Relaxed structures: TaWSe4

Sheets with different numbers of (100) layers were taken from layered TaWSe4, stacked as in the bulk. Indices refer to the conventional cell of the ordered crystal (Pmma). On the hexagonal axes of the simpler crystal in which Ta and W aren't told apart, (100) is of the type {0001}. Each sheet stands free in vacuum, and its atoms and in-plane lattice relaxed.

A sheet of TaWSe4 (Pmma), 1 layer, relaxed in r2SCAN+rVV10:
6
Lattice="3.3852 0 0 0 5.8684 0 0 0 16.4422" pbc="T T F"
Se 1.693 0.969 6.539
Se 0 3.937 6.594
Ta 0 1.914 8.221
W 1.693 4.937 8.221
Se 0 3.937 9.848
Se 1.693 0.969 9.903

A sheet of TaWSe4 (Pmma), 1 layer, relaxed in rVV10:
6
Lattice="3.4299 0 0 0 5.9499 0 0 0 16.4422" pbc="T T F"
Se 1.715 0.982 6.514
Se 0 3.992 6.555
Ta 0 1.956 8.221
W 1.715 4.99 8.221
Se 1.715 0.982 9.928
Se 0 3.992 9.888

A sheet of TaWSe4 (Pmma), 2 layers, relaxed in r2SCAN+rVV10:
12
Lattice="3.383 0 0 0 5.8632 0 0 0 22.9693" pbc="T T F"
Se 1.691 0.968 6.554
Se 0 3.936 6.611
Ta 0 1.914 8.238
W 1.691 4.932 8.242
Se 1.691 0.971 9.92
Se 0 3.932 9.865
Se 1.691 4.892 13.049
Se 0 1.931 13.104
W 1.691 0.931 14.727
Ta 0 3.949 14.731
Se 0 1.927 16.359
Se 1.691 4.896 16.416

A sheet of TaWSe4 (Pmma), 2 layers, relaxed in rVV10:
12
Lattice="3.4283 0 0 0 5.9464 0 0 0 22.9693" pbc="T T F"
Se 1.714 0.976 6.51
Se 0 3.987 6.556
Ta 0 1.949 8.221
W 1.714 4.985 8.226
Se 1.714 0.979 9.929
Se 0 3.983 9.887
Se 1.714 4.967 13.04
Se 0 1.963 13.083
W 1.714 0.961 14.744
Ta 0 3.998 14.749
Se 0 1.959 16.414
Se 1.714 4.971 16.459
